Relaxed structures: W3Al

In W3Al, every Al atom was replaced by Cu or Ga. Each began in the structure of W3Al, and the atoms and the lattice relaxed within its symmetry.

W3Al (Pm-3n), relaxed in LDA (GPAW):
{"group": "Pm-3n", "cell": {"a": 4.918}, "sites": [["Al", "2a", 0, 0, 0], ["W", "6c", 0, 0.5, 0.25]]}

W3Al (Pm-3n), relaxed in rSCAN (VASP):
{"group": "Pm-3n", "cell": {"a": 4.948}, "sites": [["Al", "2a", 0, 0, 0], ["W", "6c", 0, 0.5, 0.25]]}

W3Al (Pm-3n), relaxed in TM (VASP):
{"group": "Pm-3n", "cell": {"a": 4.968}, "sites": [["Al", "2a", 0, 0, 0], ["W", "6c", 0, 0.5, 0.25]]}

W3Cu (Pm-3n), relaxed in r2SCAN (VASP):
{"group": "Pm-3n", "cell": {"a": 4.923}, "sites": [["Cu", "2a", 0, 0, 0], ["W", "6c", 0, 0.5, 0.25]]}

W3Cu (Pm-3n), relaxed in PBEsol (VASP):
{"group": "Pm-3n", "cell": {"a": 4.901}, "sites": [["Cu", "2a", 0, 0, 0], ["W", "6c", 0, 0.5, 0.25]]}

W3Cu (Pm-3n), relaxed in LDA (GPAW):
{"group": "Pm-3n", "cell": {"a": 4.858}, "sites": [["Cu", "2a", 0, 0, 0], ["W", "6c", 0, 0.5, 0.25]]}

W3Ga (Pm-3n), relaxed in r2SCAN (VASP):
{"group": "Pm-3n", "cell": {"a": 4.972}, "sites": [["Ga", "2a", 0, 0, 0], ["W", "6c", 0, 0.5, 0.25]]}

W3Ga (Pm-3n), relaxed in PBEsol (VASP):
{"group": "Pm-3n", "cell": {"a": 4.952}, "sites": [["Ga", "2a", 0, 0, 0], ["W", "6c", 0, 0.5, 0.25]]}

W3Ga (Pm-3n), relaxed in LDA (GPAW):
{"group": "Pm-3n", "cell": {"a": 4.914}, "sites": [["Ga", "2a", 0, 0, 0], ["W", "6c", 0, 0.5, 0.25]]}

W3Ga (Pm-3n), relaxed in rSCAN (VASP):
{"group": "Pm-3n", "cell": {"a": 4.943}, "sites": [["Ga", "2a", 0, 0, 0], ["W", "6c", 0, 0.5, 0.25]]}

W3Ga (Pm-3n), relaxed in TM (VASP):
{"group": "Pm-3n", "cell": {"a": 4.962}, "sites": [["Ga", "2a", 0, 0, 0], ["W", "6c", 0, 0.5, 0.25]]}

W3Cu (Pm-3n), held on the lattice of W3Al, relaxed in r2SCAN (VASP):
{"group": "Pm-3n", "cell": {"a": 4.977}, "sites": [["Cu", "2a", 0, 0, 0], ["W", "6c", 0, 0.5, 0.25]]}

W3Cu (Pm-3n), held on the lattice of W3Al, relaxed in PBEsol (VASP):
{"group": "Pm-3n", "cell": {"a": 4.958}, "sites": [["Cu", "2a", 0, 0, 0], ["W", "6c", 0, 0.5, 0.25]]}

W3Cu (Pm-3n), held on the lattice of W3Al, relaxed in LDA (GPAW):
{"group": "Pm-3n", "cell": {"a": 4.918}, "sites": [["Cu", "2a", 0, 0, 0], ["W", "6c", 0, 0.5, 0.25]]}
